Computed properties of Pt4Ni4Ge3Sn5 (Pm)

Pt4Ni4Ge3Sn5 was modelled from Pt4Ni4Ge3Si5 (Pm; itself made from NiSi by substitution) by replacing Si by Sn.

Structure relaxed by PBEsol in our DFT code. Relaxed separately: the machine-learned potential MACE-MPA-0.

Computing times, on virtual CPUs of a shared Intel Xeon (Granite Rapids) server
Method | k-points | One run
PBEsol (our DFT code) | 6×8×3 | 1.8 min on 8 CPUs
revTPSS (VASP) | 6×8×3 | not given
MACE-MPA-0 | n/a | under 1 s on 1 CPU
One run is the wall time to compute the 16-atom cell from scratch, at fixed geometry with those k-points, plus any analysis of its bands, orbitals and charges, which differs between methods.

An atom moved by 0.8 Å as the cell relaxed, so its bonds may not be those that it was built with. The density of states is a broadened average over interpolated bands, and can be 20% or more from the value at the Fermi level itself. The properties listed below are for a state with no moment on Ni.

The crystal is monoclinic (Pm). Its primitive cell in POSCAR format:
Pt4Ni4Ge3Sn5
1.0
-5.2623 0 0.008
0 3.8636 0
0.0094 0 -13.4996
Sn Ni Ge Pt
5 4 3 4
Direct
0.2373 0.5 0.696
0.767 0 0.7753
0.2309 0 0.9615
0.7312 0 0.3158
0.7615 0.5 0.04
0.9999 0 0.6033
0.9998 0.5 0.869
0.4856 0.5 0.396
0.0097 0.5 0.3815
0.7827 0.5 0.5341
0.2627 0.5 0.2302
0.2273 0 0.4465
0.5051 0 0.5976
0.4991 0.5 0.8683
0.4972 0 0.1366
0.0031 0 0.1484

Formation energy (eV/atom): PBEsol gives −0.426, MACE-MPA-0 gives −0.390
Volume per atom (Å³): PBEsol gives 17.15, MACE-MPA-0 gives 17.97
Density of states within 0.4 eV of E_F (states/eV per atom): PBEsol gives 0.44

It has no band gap in PBEsol.

At 0 K, MACE-MPA-0 finds almost no stiffness against one strain.